Monoclinic In3SbS6 from first principles

The starting structure is a calculated one from the Alexandria database (agm003575823).

Method
Our DFT code relaxed the cell in r2SCAN, with our DFT code's soft PAW datasets, plane waves to 500 eV, Gaussian smearing of 0.02 eV. That geometry also served for the hybrid HSE06 (our DFT code). A copy was also relaxed with PBEsol (our DFT code).

Computing times, on virtual CPUs of a shared AMD EPYC server
Method | k-points | One run
r2SCAN (our DFT code) | 2×6×2 | 44 s on 2 CPUs
r2SCAN (VASP) | 2×6×2 | not given
PBEsol (our DFT code) | 2×6×2 | 54 s on 1 CPU
r2SCAN+SOC (our DFT code) | 2×6×2 | 49 s on 6 CPUs
rMS-RPBEl (VASP) | 2×6×2 | not given
HSE06 (our DFT code) | 2×5×2 | 1.8 min on 2 CPUs
One run is the wall time to compute the 20-atom cell from scratch, at fixed geometry with those k-points, plus any analysis of its bands, orbitals and charges, which differs between methods. Semilocal runs correct the energies, forces and stresses of HSE06 (our DFT code) for a coarse k-mesh, and a single run's time leaves them out.

Spin-orbit coupling is left out of the properties listed below, though the crystal holds Sb. The formation energy's elemental references include the S8 molecule. The HSE06 k-mesh is coarse, which can put its gap about 0.05 eV off.

Properties
Property | Method and value
Band gap (eV) | r2SCAN gives 1.89, HSE06 gives 2.30, PBEsol gives 1.46
Formation energy (eV/atom) | r2SCAN gives −0.640, PBEsol gives −0.508
Volume per atom (Å³) | r2SCAN gives 23.99, PBEsol gives 22.78
Bulk modulus (GPa) | PBEsol gives 30

In r2SCAN the gap is nearly direct; the valence edge is mainly S p; the conduction edge is mainly In s and S p.

Stability
At 0 K, PBEsol finds no imaginary vibration at the zone centre.

Structure
{"space_group": "P21/m (No. 11)", "abc_angstrom": [10.784, 3.879, 12.633], "angles": [90, 114.77, 90], "sites": [["S", "2e", 0.9768, 0.25, 0.2417], ["S", "2e", 0.6447, 0.25, 0.6038], ["S", "2e", 0.5224, 0.25, 0.2512], ["S", "2e", 0.6429, 0.75, 0.0855], ["S", "2e", 0.1756, 0.25, 0.5735], ["S", "2e", 0.1584, 0.25, 0.082], ["In", "2e", 0.0198, 0.75, 0.1272], ["In", "2e", 0.7717, 0.25, 0.2833], ["In", "2e", 0.3817, 0.25, 0.5315], ["Sb", "2e", 0.4146, 0.75, 0.0928]]}